Crystal record: Al7N2P4As (R3m)

This crystal was derived from Ga7N2P4As (R3m; itself made from GaP by substitution) by replacing Ga by Al.

How was it computed?
The geometry is from r2SCAN (our DFT code, 500 eV cutoff) under symmetry constraints. Single-point runs followed with the hybrid HSE06 (our DFT code). Values from PBEsol (our DFT code) follow a separate relaxation.

Computing times, on virtual CPUs of a shared AMD EPYC server
Method | k-points | One run
r2SCAN (our DFT code) | 8×8×8 | 2.4 min on 1 CPU
r2SCAN (VASP) | 8×8×8 | not given
PBEsol (our DFT code) | 8×8×8 | 91 s on 1 CPU
r2SCAN+D3(BJ)-ATM (our DFT code) | 8×8×8 | 76 s on 1 CPU
HSE06 (our DFT code) | 4×4×4 | 1.7 min on 2 CPUs
HISS (our DFT code) | 4×4×4 | 68 s on 2 CPUs
One run is the wall time to compute the 14-atom cell from scratch, at fixed geometry with those k-points, plus any analysis of its bands, orbitals and charges, which differs between methods.

The formation energy's elemental references include orthorhombic P.

Where are the atoms?
The crystal is trigonal (R3m). Its primitive cell in POSCAR format:
Al7N2P4As
1.0
1.8385 3.1843 0
-1.8385 3.1843 0
0 -2.1229 21.2179
N P Al As
2 4 7 1
Direct
0.5351 0.5351 0.6053
0.3954 0.3954 0.1861
0.9635 0.9635 0.8906
0.2458 0.2458 0.7375
0.8237 0.8237 0.4712
0.1061 0.1061 0.3183
0.0005 0.0005 0.0015
0.2828 0.2828 0.8485
0.5648 0.5648 0.6943
0.8606 0.8606 0.5817
0.1431 0.1431 0.4292
0.425 0.425 0.2751
0.7208 0.7208 0.1624
0.6828 0.6828 0.0485

What is known of its stability?
At 0 K, r2SCAN finds it unstable, with imaginary vibration at the zone centre (down to 61i cm⁻¹), though PBEsol finds no imaginary vibration at the zone centre.

What does the calculation predict?
Band gap (eV): r2SCAN gives 0.13, HSE06 gives 0.45, PBEsol gives 0.00
Formation energy (eV/atom): r2SCAN gives −0.666, PBEsol gives −0.525
Volume per atom (Å³): r2SCAN gives 17.74, PBEsol gives 17.67
Bulk modulus (GPa): PBEsol gives 96

The r2SCAN gap is so narrow that the bands may be crossed or inverted. The hybrid HISS in our DFT code disagrees on the band gap, giving 0.89 eV.